Relaxed structures: ZrTiO4

In ZrTiO4, every O atom was replaced by S or Se. Each began in the structure of ZrTiO4, and the atoms and the lattice relaxed within its symmetry.

ZrTiS4 (P21), relaxed in PBE (VASP):
{"group": "P2_1", "cell": {"a": 6.038, "b": 6.205, "c": 6.315, "beta": 99.41}, "sites": [["S", "2a", 0.0684, 0.1604, 0.5784], ["S", "2a", 0.0827, 0.3561, 0.0917], ["S", "2a", 0.4262, 0.7643, 0.2524], ["S", "2a", 0.4276, 0.7318, 0.7268], ["Ti", "2a", 0.2824, 0.4297, 0.458], ["Zr", "2a", 0.2978, 0.0576, 0.9548]]}

ZrTiSe4 (P21), relaxed in PBE (VASP):
{"group": "P2_1", "cell": {"a": 6.355, "b": 6.515, "c": 6.67, "beta": 99.17}, "sites": [["Se", "2a", 0.0708, 0.1579, 0.5788], ["Se", "2a", 0.0823, 0.3562, 0.0904], ["Se", "2a", 0.4233, 0.7653, 0.2525], ["Se", "2a", 0.4258, 0.7317, 0.7284], ["Ti", "2a", 0.2834, 0.4299, 0.4572], ["Zr", "2a", 0.299, 0.059, 0.9548]]}
